Relaxed structures from a DFT study of Zr on Ge's site in GeSe (Pnma)

They can include metastable forms and reference structures, such as a clean host or a free molecule. Learned potentials proposed many of the starting structures, and made any amorphous part.

A periodic cell (Ge23Se24Zr, charge +2), relaxed in r2SCAN+rVV10:
48
Lattice="0 -3.7969 -9.0978 0 -11.3908 0 -10.9665 0 -4.5489" pbc="T T T"
Se -9.499 -12.336 -11.701
Se -9.514 -4.704 -11.63
Se -9.297 -8.516 -11.486
Ge -7.057 -12.342 -10.89
Ge -6.854 -8.483 -10.816
Ge -7.067 -4.614 -10.803
Ge -1.411 -12.26 -9.525
Ge -1.377 -4.892 -9.498
Ge -1.385 -8.603 -9.409
Se -7.301 -10.43 -9.2
Se -7.23 -6.561 -9.138
Se -7.472 -2.735 -9.133
Se -3.803 -12.418 -8.991
Se -3.901 -8.616 -9
Se -3.784 -4.797 -9.014
Ge -9.71 -10.39 -8.483
Ge -9.692 -6.572 -8.506
Ge -9.917 -2.816 -8.363
Ge -4.168 -10.517 -7.284
Ge -4.173 -6.717 -7.319
Ge -4.013 -2.926 -7.303
Se -1.624 -10.445 -6.878
Se -1.637 -6.692 -6.86
Se -1.436 -2.857 -6.933
Se -9.305 -4.729 -6.819
Se -9.35 -12.216 -6.702
Se -9.371 -8.55 -6.733
Ge -6.774 -4.653 -6.287
Ge -6.824 -12.223 -6.206
Ge -6.835 -8.543 -6.216
Ge -0.942 -12.294 -5.274
Ge -0.963 -4.82 -5.269
Ge -1.184 -8.576 -5.185
Se -7.463 -10.396 -4.586
Se -7.057 -6.575 -4.608
Se -7.098 -2.78 -4.569
Se -3.48 -12.406 -4.518
Se -3.656 -8.632 -4.485
Se -3.472 -4.774 -4.476
Zr -10.26 -10.451 -4.435
Ge -9.559 -6.521 -4.163
Ge -9.587 -2.901 -4.117
Ge -3.99 -10.549 -2.864
Ge -4.072 -6.672 -2.872
Ge -4.019 -2.888 -2.873
Se -1.613 -6.66 -2.093
Se -1.572 -2.91 -2.053
Se -1.454 -10.479 -2.029

A periodic cell (Ge23Se24Zr), relaxed in r2SCAN+rVV10:
48
Lattice="0 -3.7969 -9.0978 0 -11.3908 0 -10.9665 0 -4.5489" pbc="T T T"
Zr -10.149 -14.261 -13.267
Ge -9.672 -6.643 -13.099
Se -9.382 -12.285 -11.577
Se -9.434 -4.769 -11.458
Se -9.219 -8.518 -11.416
Ge -6.945 -12.356 -10.838
Ge -6.785 -8.48 -10.757
Ge -6.969 -4.648 -10.694
Ge -1.319 -8.601 -9.57
Se -7.196 -10.429 -9.147
Se -3.671 -4.774 -9.079
Se -7.412 -2.746 -9.083
Se -3.705 -12.458 -9.026
Se -3.798 -8.589 -9.025
Se -7.144 -6.587 -9.015
Ge -9.684 -10.388 -8.57
Ge -9.649 -6.602 -8.528
Ge -9.937 -2.798 -8.359
Ge -4.083 -10.522 -7.363
Ge -4.012 -6.675 -7.342
Ge -4.004 -2.944 -7.348
Se -1.601 -10.461 -6.787
Se -9.378 -8.576 -6.788
Se -1.533 -6.698 -6.822
Se -9.352 -4.733 -6.824
Se -1.449 -2.883 -6.835
Se -9.391 -12.155 -6.727
Ge -6.848 -8.534 -6.273
Ge -6.833 -4.638 -6.303
Ge -6.853 -12.249 -6.246
Ge -1.039 -4.816 -5.173
Ge -1.238 -12.296 -5.102
Ge -1.33 -8.594 -5.05
Se -3.785 -12.495 -4.723
Se -3.872 -8.539 -4.662
Se -7.366 -10.407 -4.601
Se -7.082 -6.579 -4.635
Se -7.179 -2.776 -4.586
Se -3.572 -4.81 -4.517
Ge -9.572 -6.564 -4.06
Ge -4.316 -10.539 -3.087
Ge -4.142 -6.701 -2.899
Ge -4.036 -2.908 -2.919
Se -1.865 -10.48 -2.478
Se -1.664 -6.768 -2.135
Se -1.569 -2.833 -2.14
Ge -1.299 -8.792 -0.622
Ge -1.286 -0.732 -0.614

A periodic cell (Ge23Se24Zr, charge +1, atomic moments summing to 0.6 μB), relaxed in r2SCAN+rVV10:
48
Lattice="0 -3.7969 -9.0978 0 -11.3908 0 -10.9665 0 -4.5489" pbc="T T T"
Se -9.393 -12.275 -11.603
Se -9.442 -4.766 -11.505
Se -9.242 -8.518 -11.448
Ge -6.974 -12.331 -10.846
Ge -6.803 -8.486 -10.781
Ge -6.988 -4.647 -10.731
Ge -1.342 -8.597 -9.501
Se -7.218 -10.418 -9.152
Se -7.166 -6.588 -9.065
Se -7.417 -2.747 -9.108
Se -3.781 -12.435 -9.008
Se -3.832 -8.598 -9.011
Se -3.731 -4.792 -9.05
Ge -9.672 -10.394 -8.544
Ge -9.652 -6.6 -8.524
Ge -9.906 -2.805 -8.382
Ge -4.121 -10.514 -7.331
Ge -4.062 -6.697 -7.322
Ge -3.998 -2.948 -7.323
Se -1.433 -2.864 -6.861
Se -1.619 -10.465 -6.811
Se -9.371 -8.572 -6.764
Se -1.567 -6.711 -6.824
Se -9.325 -4.734 -6.835
Se -9.353 -12.185 -6.736
Ge -6.802 -4.64 -6.311
Ge -6.821 -12.26 -6.241
Ge -6.831 -8.533 -6.245
Ge -0.991 -4.815 -5.218
Ge -1.188 -12.314 -5.146
Ge -1.318 -8.587 -5.09
Se -3.725 -12.468 -4.65
Se -7.335 -10.418 -4.594
Se -3.835 -8.566 -4.61
Se -7.069 -6.569 -4.629
Se -7.136 -2.79 -4.583
Se -3.529 -4.796 -4.496
Zr -10.101 -10.441 -4.247
Ge -9.552 -6.543 -4.096
Ge -9.618 -2.881 -4.039
Ge -4.301 -10.54 -3.024
Ge -4.14 -6.683 -2.893
Ge -4.056 -2.914 -2.903
Se -1.846 -10.481 -2.378
Se -1.666 -6.72 -2.128
Se -1.583 -2.846 -2.116
Ge -1.403 -8.696 -0.636
Ge -1.364 -0.847 -0.634

A periodic cell (Ge23Se24Zr), relaxed in r2SCAN+rVV10:
48
Lattice="0 -3.7969 -9.0978 0 -11.3908 0 -10.9665 0 -4.5489" pbc="T T T"
Zr -10.081 -14.417 -13.228
Ge -9.911 -6.605 -12.924
Se -9.355 -12.373 -11.54
Se -9.202 -8.623 -11.298
Se -9.386 -4.763 -11.333
Ge -6.895 -12.384 -10.832
Ge -6.742 -8.542 -10.776
Ge -6.873 -4.687 -10.734
Ge -1.25 -8.593 -9.565
Se -7.081 -10.483 -9.103
Se -7.023 -6.609 -9.057
Se -3.56 -4.746 -9.08
Se -7.263 -2.784 -9.076
Se -3.647 -12.433 -9.022
Se -3.727 -8.573 -9.01
Ge -9.557 -10.415 -8.632
Ge -9.532 -6.612 -8.597
Ge -9.771 -2.816 -8.388
Ge -3.986 -6.652 -7.359
Ge -3.957 -2.924 -7.356
Ge -4.017 -10.506 -7.345
Se -9.305 -8.561 -6.88
Se -9.295 -4.76 -6.844
Se -1.427 -2.878 -6.801
Se -9.308 -12.192 -6.73
Se -1.557 -10.424 -6.722
Se -1.523 -6.655 -6.747
Ge -6.823 -8.541 -6.252
Ge -6.826 -4.609 -6.18
Ge -6.816 -12.336 -6.133
Ge -1.193 -12.303 -5.088
Ge -1.105 -4.781 -5.082
Ge -1.361 -8.578 -4.925
Se -3.748 -12.449 -4.651
Se -3.889 -8.471 -4.659
Se -7.346 -10.415 -4.578
Se -7.101 -6.603 -4.594
Se -7.324 -2.807 -4.468
Se -3.608 -4.748 -4.443
Ge -9.57 -6.595 -3.981
Ge -4.228 -10.461 -3.037
Ge -4.117 -6.668 -2.844
Ge -4.002 -2.828 -2.831
Se -1.777 -10.446 -2.526
Se -1.623 -6.718 -2.16
Se -1.508 -2.787 -2.103
Ge -1.258 -8.803 -0.694
Ge -1.15 -0.812 -0.53

A periodic cell (Ge47Se48Zr), relaxed in r2SCAN+rVV10:
96
Lattice="-10.9665 0 9.0978 10.9665 0 9.0978 0 11.3908 9.0978" pbc="T T T"
Se -1.476 0.958 2.32
Ge -1.276 2.917 4.033
Se 3.83 0.971 4.45
Ge 1.348 0.961 5.082
Ge 1.329 4.766 5.093
Ge -4.104 0.947 6.268
Se 1.618 2.851 6.788
Se 1.601 6.647 6.824
Se -1.615 0.945 6.86
Se -1.611 4.769 6.85
Ge 4.125 2.876 7.342
Ge -1.338 6.707 8.532
Ge -1.378 2.864 8.56
Se 3.902 0.97 9.053
Se 7.249 2.775 9.113
Se -3.896 2.857 9.108
Se 3.878 4.746 9.062
Se -3.849 6.692 9.086
Se -7.342 0.971 9.178
Zr -10.142 0.956 9.577
Ge 1.398 0.966 9.632
Ge 1.365 4.726 9.661
Ge 1.281 8.505 9.681
Ge -4.124 0.948 10.82
Ge 6.931 0.946 10.823
Ge 6.888 4.706 10.796
Ge -4.135 4.784 10.799
Ge -4.074 8.579 10.805
Se -9.443 2.906 11.309
Se -1.628 4.757 11.349
Se 1.532 10.41 11.305
Se -1.626 0.949 11.355
Se 1.629 2.837 11.357
Se 1.607 6.581 11.391
Se -1.581 8.529 11.388
Ge -6.92 2.881 11.844
Ge 4.068 10.45 11.853
Ge 4.123 2.863 11.967
Ge 4.105 6.604 11.971
Ge -6.879 6.72 11.974
Ge -1.412 2.841 13.08
Ge -1.333 6.608 13.086
Ge -1.272 10.38 13.123
Se -3.936 2.891 13.538
Se -7.145 4.771 13.598
Se 3.839 8.552 13.601
Se 3.85 0.966 13.665
Se 7.167 2.838 13.663
Se 3.825 4.712 13.71
Se -3.841 6.635 13.668
Se 7.112 6.642 13.667
Se -7.167 8.609 13.711
Se -3.792 10.446 13.659
Ge 1.342 0.967 14.234
Ge 1.345 8.556 14.185
Ge 1.29 4.747 14.284
Ge -4.304 0.947 15.164
Ge -4.086 4.72 15.352
Ge 6.857 4.744 15.367
Ge -4.098 8.537 15.362
Ge 6.867 8.56 15.354
Se -1.764 0.951 15.643
Se -1.571 4.664 15.938
Se 1.615 6.674 15.918
Se -1.604 8.526 15.949
Se 9.383 8.636 15.939
Se 1.629 10.466 15.886
Se 1.584 2.773 16.029
Ge 4.134 10.461 16.438
Ge -6.846 6.669 16.469
Ge 4.133 6.652 16.47
Ge 4.122 2.817 16.59
Ge -6.85 10.506 16.593
Ge -1.282 2.578 17.537
Ge 9.691 10.732 17.536
Ge -1.342 6.589 17.635
Ge -1.388 10.425 17.671
Se 3.832 4.791 18.207
Se -3.856 6.59 18.167
Se -7.147 8.53 18.202
Se 3.892 8.579 18.157
Se -3.906 10.426 18.209
Se 7.255 10.507 18.217
Ge 1.382 8.6 18.737
Ge 1.295 4.823 18.781
Ge -4.152 8.488 19.893
Se -1.649 8.534 20.438
Se 1.63 10.473 20.443
Se -1.589 4.767 20.49
Se 1.601 6.751 20.482
Ge 4.115 10.454 21.068
Ge -1.348 6.689 22.183
Ge -1.431 10.442 22.165
Se -3.957 10.393 22.632
Ge 1.269 8.578 23.394
Se 1.577 10.553 25.135

A periodic cell (Ge47Se48Zr, charge +2), relaxed in r2SCAN+rVV10:
96
Lattice="-10.9665 0 9.0978 10.9665 0 9.0978 0 11.3908 9.0978" pbc="T T T"
Se -1.426 0.953 2.161
Ge -1.197 2.917 3.905
Se 3.836 0.963 4.367
Ge 1.365 0.959 5.039
Ge 1.371 4.722 5.056
Ge -4.06 0.951 6.184
Se -1.586 0.949 6.824
Se 1.651 2.829 6.755
Se -1.591 4.722 6.844
Se 1.65 6.594 6.787
Ge 4.13 2.837 7.353
Ge -1.349 2.819 8.544
Ge -1.314 6.568 8.594
Se -7.343 0.958 9.132
Se 3.899 0.96 9.077
Se -3.871 2.83 9.13
Se 7.184 2.875 9.147
Se 3.895 4.717 9.059
Se -3.825 6.601 9.131
Zr -10.133 0.959 9.21
Ge 1.368 8.428 9.592
Ge 1.398 0.966 9.677
Ge 1.39 4.704 9.671
Ge 6.989 0.948 10.834
Ge -4.105 0.952 10.848
Ge -4.129 4.713 10.84
Ge 6.86 4.809 10.849
Ge -4.096 8.484 10.849
Se -9.465 2.845 11.103
Se 1.504 10.468 11.107
Se -1.61 0.952 11.426
Se 1.655 2.84 11.394
Se -1.619 4.705 11.413
Se 1.642 6.599 11.371
Se -1.581 8.471 11.36
Ge -6.936 2.836 11.746
Ge 4.032 10.48 11.748
Ge 4.144 2.864 11.999
Ge 4.132 6.626 11.967
Ge -6.836 6.688 11.967
Ge -1.191 10.379 13.002
Ge -1.33 2.832 13.126
Ge -1.311 6.595 13.093
Se -7.121 4.696 13.53
Se 3.85 8.613 13.534
Se 7.234 2.837 13.584
Se -3.727 10.455 13.585
Se 3.907 0.963 13.706
Se -3.832 2.834 13.727
Se 3.825 4.731 13.723
Se -3.81 6.626 13.697
Se 7.151 6.673 13.692
Se -7.138 8.582 13.719
Ge 1.377 8.598 14.159
Ge 1.418 0.96 14.275
Ge 1.316 4.795 14.289
Ge 6.897 4.711 15.322
Ge -4.066 8.585 15.33
Ge -4.139 0.95 15.403
Ge -4.091 4.744 15.415
Ge 6.874 8.547 15.413
Se 1.657 6.725 15.889
Se -1.585 8.572 15.944
Se 1.657 10.486 15.86
Se -1.55 4.755 16.025
Se 9.417 8.54 16.018
Se -1.493 0.949 16.055
Se 1.644 2.791 16.076
Ge 4.139 10.482 16.449
Ge -6.8 6.61 16.452
Ge 4.173 6.703 16.457
Ge 4.196 2.846 16.59
Ge -6.775 10.465 16.585
Ge -1.35 10.472 17.647
Ge -1.369 2.919 17.689
Ge -1.316 6.728 17.699
Ge 9.602 10.372 17.687
Se 3.89 4.834 18.193
Se -3.83 6.688 18.223
Se -7.084 8.477 18.189
Se 3.901 8.601 18.16
Se 7.186 10.419 18.245
Se -3.873 10.469 18.225
Ge 1.374 4.889 18.684
Ge 1.397 8.614 18.762
Ge -4.137 8.58 19.927
Se -1.588 4.817 20.451
Se 1.642 6.718 20.463
Se -1.626 8.587 20.508
Se 1.657 10.477 20.486
Ge 4.144 10.452 21.097
Ge -1.317 6.694 22.183
Ge -1.327 10.459 22.218
Se -3.828 10.46 22.826
Ge 1.319 8.518 23.376
Se 1.641 10.515 25.17

A periodic cell (Ge23Se24Zr, charge +1, atomic moments summing to 0.6 μB), relaxed in r2SCAN+rVV10:
48
Lattice="0 -3.7969 -9.0978 0 -11.3908 0 -10.9665 0 -4.5489" pbc="T T T"
Ge -9.65 -6.628 -13.092
Se -9.391 -12.256 -11.55
Se -9.433 -4.718 -11.453
Se -9.278 -8.488 -11.41
Ge -6.934 -12.279 -10.872
Ge -6.816 -8.459 -10.799
Ge -6.948 -4.64 -10.771
Ge -1.325 -8.598 -9.536
Se -7.198 -10.386 -9.158
Se -7.118 -6.564 -9.076
Se -3.708 -4.811 -9.061
Se -7.288 -2.722 -9.123
Se -3.755 -12.453 -9.031
Se -3.809 -8.608 -9.036
Ge -9.653 -10.371 -8.534
Ge -9.607 -6.571 -8.543
Ge -9.737 -2.775 -8.447
Ge -4.117 -10.527 -7.359
Ge -4.104 -6.714 -7.353
Ge -4.019 -2.96 -7.354
Se -9.281 -4.696 -6.856
Se -9.316 -12.189 -6.763
Se -1.637 -10.482 -6.799
Se -9.36 -8.552 -6.754
Se -1.607 -6.692 -6.806
Se -1.477 -2.896 -6.831
Ge -6.804 -12.244 -6.207
Ge -6.834 -8.5 -6.202
Ge -6.787 -4.632 -6.247
Ge -1.263 -12.341 -5.121
Ge -1.327 -8.59 -5.099
Ge -1.154 -4.834 -5.142
Se -3.78 -12.472 -4.64
Se -7.342 -10.405 -4.563
Se -3.839 -8.6 -4.584
Se -7.112 -6.55 -4.58
Se -3.637 -4.816 -4.484
Se -7.164 -2.77 -4.545
Zr -10.067 -10.39 -4.187
Ge -9.6 -6.523 -4.047
Ge -4.271 -10.557 -2.986
Ge -4.135 -6.736 -2.856
Ge -4.077 -2.911 -2.864
Se -1.804 -10.505 -2.399
Se -1.592 -2.876 -2.157
Se -1.645 -6.746 -2.133
Ge -1.372 -8.731 -0.639
Ge -1.318 -0.872 -0.647

A periodic cell (Ge47Se48Zr, charge +1, atomic moments summing to 0.6 μB), relaxed in r2SCAN+rVV10:
96
Lattice="-10.9665 0 9.0978 10.9665 0 9.0978 0 11.3908 9.0978" pbc="T T T"
Se -1.473 0.954 2.251
Ge -1.285 2.913 3.978
Se 3.806 0.968 4.404
Ge 1.323 0.963 5.045
Ge 1.321 4.759 5.058
Ge -4.118 0.95 6.224
Se -1.634 0.948 6.826
Se 1.587 2.848 6.753
Se -1.618 4.762 6.832
Se 1.592 6.633 6.795
Ge 4.085 2.862 7.317
Ge -1.395 2.849 8.534
Ge -1.357 6.652 8.566
Se 3.874 0.968 9.036
Se 3.856 4.739 9.037
Se -3.915 2.844 9.099
Se 7.171 2.82 9.125
Se -3.875 6.664 9.079
Se -7.333 0.963 9.154
Zr -10.101 0.954 9.458
Ge 1.372 0.963 9.616
Ge 1.351 4.717 9.636
Ge 1.313 8.463 9.638
Ge -4.143 0.947 10.815
Ge 6.941 0.95 10.831
Ge 6.839 4.748 10.812
Ge -4.175 4.759 10.786
Ge -4.127 8.534 10.813
Se -9.458 2.907 11.231
Se 1.513 10.407 11.237
Se 1.6 2.837 11.343
Se -1.658 4.74 11.346
Se -1.643 0.951 11.353
Se 1.594 6.582 11.362
Se -1.622 8.517 11.369
Ge -6.94 2.876 11.804
Ge 4.034 10.457 11.8
Ge 4.09 2.86 11.955
Ge 4.09 6.614 11.958
Ge -6.88 6.719 11.959
Ge -1.405 2.843 13.059
Ge -1.351 6.607 13.06
Ge -1.287 10.382 13.081
Se 7.155 2.844 13.62
Se -3.933 2.881 13.567
Se -7.151 4.755 13.572
Se 3.823 8.574 13.569
Se -3.812 10.446 13.615
Se 3.84 0.966 13.66
Se 3.803 4.716 13.697
Se -3.852 6.626 13.679
Se 7.108 6.655 13.675
Se -7.169 8.609 13.697
Ge 1.342 0.966 14.242
Ge 1.327 8.561 14.152
Ge 1.285 4.747 14.28
Ge -4.345 0.947 15.19
Ge -4.115 8.553 15.346
Ge -4.134 4.711 15.352
Ge 6.851 4.733 15.351
Ge 6.826 8.564 15.352
Se -1.813 0.949 15.75
Se 1.596 6.686 15.894
Se -1.624 8.53 15.937
Se 1.588 10.469 15.852
Se 1.583 2.776 16.039
Se -1.585 4.684 15.968
Se 9.38 8.606 15.963
Ge -6.856 6.651 16.44
Ge 4.112 6.677 16.44
Ge 4.088 10.468 16.416
Ge 4.13 2.831 16.576
Ge -6.839 10.492 16.571
Ge -1.393 2.708 17.501
Ge 9.572 10.576 17.506
Ge -1.395 10.44 17.639
Ge -1.361 6.643 17.67
Se 3.861 8.586 18.135
Se 3.839 4.813 18.182
Se -3.881 6.617 18.172
Se -7.132 8.511 18.181
Se -3.916 10.442 18.196
Se 7.168 10.467 18.225
Ge 1.32 4.859 18.735
Ge 1.358 8.602 18.733
Ge -4.178 8.524 19.882
Se -1.661 8.549 20.439
Se 1.601 10.479 20.442
Se -1.621 4.78 20.462
Se 1.592 6.737 20.461
Ge 4.091 10.462 21.052
Ge -1.355 6.681 22.156
Ge -1.411 10.444 22.15
Se -3.939 10.404 22.665
Ge 1.279 8.569 23.372
Se 1.584 10.538 25.131

A periodic cell (Ge23Se24Zr, charge +2), relaxed in HSE06:
48
Lattice="0 -3.7969 -9.0978 0 -11.3908 0 -10.9665 0 -4.5489" pbc="T T T"
Se -9.514 -12.326 -11.699
Se -9.525 -4.705 -11.63
Se -9.309 -8.517 -11.477
Ge -7.078 -12.335 -10.891
Ge -6.87 -8.48 -10.806
Ge -7.082 -4.615 -10.802
Ge -1.399 -12.267 -9.533
Ge -1.353 -4.888 -9.514
Ge -1.373 -8.601 -9.416
Se -7.312 -10.432 -9.194
Se -7.235 -6.558 -9.125
Se -7.488 -2.734 -9.134
Se -3.78 -12.418 -8.997
Se -3.882 -8.608 -9.006
Se -3.744 -4.79 -9.014
Ge -9.708 -10.382 -8.471
Ge -9.686 -6.569 -8.496
Ge -9.898 -2.816 -8.35
Ge -4.143 -10.511 -7.301
Ge -4.156 -6.713 -7.335
Ge -3.982 -2.925 -7.303
Se -1.428 -2.863 -6.954
Se -1.613 -10.442 -6.885
Se -1.632 -6.699 -6.87
Se -9.298 -4.724 -6.803
Se -9.357 -12.211 -6.685
Se -9.367 -8.541 -6.723
Ge -6.784 -4.657 -6.264
Ge -6.845 -12.229 -6.181
Ge -6.85 -8.54 -6.192
Ge -0.975 -12.303 -5.292
Ge -0.995 -4.816 -5.285
Ge -1.198 -8.572 -5.186
Se -7.487 -10.398 -4.569
Se -7.077 -6.578 -4.588
Se -3.476 -12.41 -4.539
Se -3.658 -8.635 -4.491
Se -3.475 -4.785 -4.492
Se -7.132 -2.79 -4.549
Zr -10.244 -10.44 -4.443
Ge -9.576 -6.518 -4.161
Ge -9.614 -2.906 -4.111
Ge -3.966 -10.564 -2.873
Ge -4.062 -6.675 -2.878
Ge -3.991 -2.895 -2.89
Se -1.611 -6.667 -2.091
Se -1.556 -2.907 -2.057
Se -1.439 -10.481 -2.046

A periodic cell (Ge23Se24Zr, charge +1, net moment 1 μB), relaxed in HSE06:
48
Lattice="0 -3.7969 -9.0978 0 -11.3908 0 -10.9665 0 -4.5489" pbc="T T T"
Se -9.407 -12.282 -11.598
Se -9.462 -4.754 -11.511
Se -9.25 -8.523 -11.443
Ge -6.985 -12.332 -10.844
Ge -6.811 -8.473 -10.773
Ge -7.018 -4.645 -10.731
Ge -1.328 -8.605 -9.5
Se -7.23 -10.414 -9.155
Se -7.161 -6.58 -9.057
Se -7.414 -2.743 -9.099
Se -3.769 -12.451 -9.009
Se -3.813 -8.597 -9.015
Se -3.696 -4.795 -9.038
Ge -9.666 -10.391 -8.531
Ge -9.639 -6.6 -8.518
Ge -9.872 -2.799 -8.377
Ge -4.109 -10.519 -7.347
Ge -4.068 -6.702 -7.325
Ge -3.983 -2.95 -7.328
Se -1.423 -2.866 -6.872
Se -1.625 -10.446 -6.813
Se -9.375 -8.568 -6.764
Se -1.575 -6.715 -6.836
Se -9.323 -4.729 -6.832
Se -9.351 -12.188 -6.734
Ge -6.818 -4.647 -6.288
Ge -6.831 -12.252 -6.229
Ge -6.847 -8.532 -6.23
Ge -1.203 -12.307 -5.165
Ge -1.014 -4.824 -5.228
Ge -1.321 -8.582 -5.095
Se -3.722 -12.473 -4.662
Se -7.36 -10.417 -4.585
Se -3.831 -8.574 -4.62
Se -7.084 -6.573 -4.613
Se -7.163 -2.784 -4.578
Se -3.518 -4.795 -4.494
Zr -10.088 -10.43 -4.247
Ge -9.563 -6.55 -4.09
Ge -9.632 -2.879 -4.032
Ge -4.286 -10.548 -3.042
Ge -4.12 -6.69 -2.903
Ge -4.044 -2.908 -2.904
Se -1.838 -10.477 -2.389
Se -1.648 -6.725 -2.13
Se -1.573 -2.857 -2.109
Ge -1.405 -8.701 -0.643
Ge -1.354 -0.843 -0.65

A periodic cell (Ge23Se24Zr), relaxed in HSE06:
48
Lattice="0 -3.7969 -9.0978 0 -11.3908 0 -10.9665 0 -4.5489" pbc="T T T"
Zr -10.144 -14.261 -13.248
Ge -9.697 -6.635 -13.079
Se -9.407 -12.293 -11.552
Se -9.234 -8.517 -11.404
Se -9.453 -4.763 -11.435
Ge -6.973 -12.352 -10.836
Ge -6.798 -8.467 -10.751
Ge -7.001 -4.642 -10.702
Ge -1.29 -8.601 -9.583
Se -7.206 -10.424 -9.149
Se -3.625 -4.777 -9.075
Se -7.402 -2.744 -9.073
Se -3.673 -12.466 -9.028
Se -3.766 -8.591 -9.035
Se -7.145 -6.576 -9.019
Ge -9.669 -10.38 -8.574
Ge -9.636 -6.607 -8.525
Ge -9.882 -2.785 -8.363
Ge -4.064 -10.526 -7.383
Ge -4.007 -6.682 -7.357
Ge -3.992 -2.95 -7.367
Se -1.603 -10.452 -6.796
Se -9.383 -8.573 -6.796
Se -1.536 -6.699 -6.816
Se -9.357 -4.729 -6.819
Se -1.451 -2.886 -6.848
Se -9.389 -12.156 -6.743
Ge -6.867 -8.535 -6.255
Ge -6.863 -4.647 -6.263
Ge -6.867 -12.244 -6.228
Ge -1.074 -4.815 -5.17
Ge -1.262 -12.295 -5.12
Ge -1.347 -8.596 -5.06
Se -3.786 -12.5 -4.732
Se -3.875 -8.541 -4.674
Se -7.401 -10.405 -4.59
Se -7.117 -6.592 -4.613
Se -7.224 -2.769 -4.572
Se -3.568 -4.806 -4.525
Ge -9.597 -6.578 -4.035
Ge -4.289 -10.544 -3.108
Ge -4.111 -6.702 -2.906
Ge -4.008 -2.906 -2.912
Se -1.841 -10.485 -2.497
Se -1.643 -6.769 -2.143
Se -1.543 -2.831 -2.145
Ge -1.29 -8.807 -0.641
Ge -1.261 -0.727 -0.628

A periodic cell (Ge23Se24Zr, charge +2), relaxed in DD-RSH-CAM:
48
Lattice="0 -3.7969 -9.0978 0 -11.3908 0 -10.9665 0 -4.5489" pbc="T T T"
Se -9.508 -12.329 -11.7
Se -9.52 -4.703 -11.631
Se -9.305 -8.517 -11.476
Ge -7.065 -12.336 -10.889
Ge -6.857 -8.479 -10.806
Ge -7.071 -4.613 -10.8
Ge -1.4 -12.257 -9.526
Ge -1.353 -4.898 -9.506
Ge -1.369 -8.602 -9.413
Se -7.315 -10.431 -9.193
Se -7.231 -6.556 -9.123
Se -7.493 -2.733 -9.129
Se -3.791 -12.418 -9
Se -3.889 -8.611 -9.009
Se -3.753 -4.793 -9.018
Ge -9.72 -10.379 -8.47
Ge -9.696 -6.57 -8.495
Ge -9.917 -2.815 -8.347
Ge -4.158 -10.514 -7.298
Ge -4.172 -6.716 -7.336
Ge -3.993 -2.927 -7.301
Se -1.427 -2.862 -6.959
Se -1.616 -10.442 -6.89
Se -1.636 -6.699 -6.876
Se -9.296 -4.725 -6.8
Se -9.357 -12.21 -6.682
Se -9.367 -8.541 -6.717
Ge -6.772 -4.655 -6.265
Ge -6.835 -12.228 -6.185
Ge -6.838 -8.537 -6.194
Ge -0.954 -12.303 -5.296
Ge -0.975 -4.815 -5.29
Ge -1.185 -8.571 -5.189
Se -7.483 -10.397 -4.571
Se -7.07 -6.575 -4.584
Se -3.471 -12.41 -4.542
Se -3.658 -8.637 -4.492
Se -3.471 -4.785 -4.497
Se -7.127 -2.788 -4.546
Zr -10.241 -10.44 -4.443
Ge -9.579 -6.519 -4.163
Ge -9.618 -2.906 -4.111
Ge -3.976 -10.565 -2.87
Ge -4.075 -6.674 -2.882
Ge -4.003 -2.897 -2.894
Se -1.617 -6.663 -2.095
Se -1.56 -2.912 -2.061
Se -1.437 -10.481 -2.038

A periodic cell (Ge23Se24Zr, charge +1, net moment 1 μB), relaxed in DD-RSH-CAM:
48
Lattice="0 -3.7969 -9.0978 0 -11.3908 0 -10.9665 0 -4.5489" pbc="T T T"
Se -9.405 -12.289 -11.6
Se -9.46 -4.749 -11.511
Se -9.246 -8.524 -11.443
Ge -6.975 -12.333 -10.846
Ge -6.799 -8.472 -10.774
Ge -7.008 -4.643 -10.731
Ge -1.319 -8.605 -9.494
Se -7.23 -10.414 -9.154
Se -7.158 -6.579 -9.053
Se -7.417 -2.742 -9.095
Se -3.772 -12.452 -9.008
Se -3.815 -8.598 -9.019
Se -3.696 -4.796 -9.039
Ge -9.677 -10.39 -8.534
Ge -9.648 -6.602 -8.518
Ge -9.888 -2.797 -8.373
Ge -4.12 -10.519 -7.345
Ge -4.077 -6.705 -7.324
Ge -3.993 -2.952 -7.323
Se -1.419 -2.864 -6.879
Se -1.625 -10.446 -6.816
Se -9.38 -8.573 -6.756
Se -1.574 -6.714 -6.84
Se -9.324 -4.73 -6.829
Se -9.353 -12.182 -6.727
Ge -6.809 -4.646 -6.291
Ge -6.821 -12.252 -6.232
Ge -6.838 -8.531 -6.232
Ge -1.191 -12.306 -5.164
Ge -0.997 -4.822 -5.232
Ge -1.313 -8.582 -5.093
Se -3.723 -12.474 -4.669
Se -7.36 -10.418 -4.584
Se -3.834 -8.574 -4.624
Se -7.08 -6.571 -4.61
Se -7.164 -2.784 -4.576
Se -3.513 -4.796 -4.495
Zr -10.085 -10.431 -4.242
Ge -9.569 -6.553 -4.092
Ge -9.641 -2.877 -4.033
Ge -4.299 -10.549 -3.044
Ge -4.131 -6.691 -2.902
Ge -4.054 -2.908 -2.904
Se -1.842 -10.476 -2.393
Se -1.651 -6.721 -2.131
Se -1.574 -2.86 -2.11
Ge -1.4 -8.7 -0.641
Ge -1.348 -0.842 -0.649
